Computed properties of AuCuAs2O2Se2 (P-4m2)

This crystal was derived from AgCuBi2O2Se2 (P-4m2) by replacing Ag by Au, then replacing Bi by As.

We optimised the atoms and lattice with plane-wave r2SCAN in VASP, keeping the symmetry. For comparison we relaxed it with PBEsol (VASP), the machine-learned potential MACE-MPA-0 and TM (VASP).

Computing times, on virtual CPUs of a shared Intel Xeon server
Method | k-points | One run
r2SCAN (VASP) | 9×9×4 | not given
r2SCAN (GPAW) | 9×9×4 | 1.9 min on 8 CPUs
PBEsol (VASP) | 9×9×4 | not given
revTPSS (VASP) | 9×9×4 | not given
TM (VASP) | 9×9×4 | not given
HSE06 (VASP) | 8×8×4 | not given
sX-LDA (VASP) | 5×5×2 | not given
MACE-MPA-0 | n/a | under 1 s on 1 CPU
One run is the wall time to compute the 8-atom cell from scratch, at fixed geometry with those k-points, plus any analysis of its bands, orbitals and charges, which differs between methods. HSE06 (VASP) takes its exact exchange from every second k-point along each axis.

A machine-learned potential finds that this structure, once disturbed, distorts and gains at least 211 meV per atom. TM is Tao and Mo's meta-GGA, which comes from an expansion of the density matrix. The density of states is a broadened average over interpolated bands, and can be 20% or more from the value at the Fermi level itself.

{"space_group": "P-4m2 (No. 115)", "abc_angstrom": [3.675, 3.675, 9.24], "angles": [90, 90, 90], "sites": [["O", "1c", 0.5, 0.5, 0.5], ["O", "1d", 0, 0, 0.5], ["Cu", "1b", 0.5, 0.5, 0], ["Se", "2g", 0.5, 0, 0.2113], ["Au", "1a", 0, 0, 0], ["As", "2g", 0, 0.5, 0.382]]}

Property | Method and value
Formation energy (eV/atom) | r2SCAN gives −0.241, PBEsol gives −0.324, MACE-MPA-0 gives −0.252, TM gives −0.299
Volume per atom (Å³) | r2SCAN gives 15.60, PBEsol gives 15.19, MACE-MPA-0 gives 15.75, TM gives 15.21
Density of states at E_F (states/eV per atom) | r2SCAN gives 0.11, PBEsol gives 0.13, TM gives 0.13

It has no band gap in r2SCAN. It has none in HSE06 either.

At 0 K, MACE-MPA-0 finds it unstable, with imaginary vibration at the zone centre (down to 234i cm⁻¹).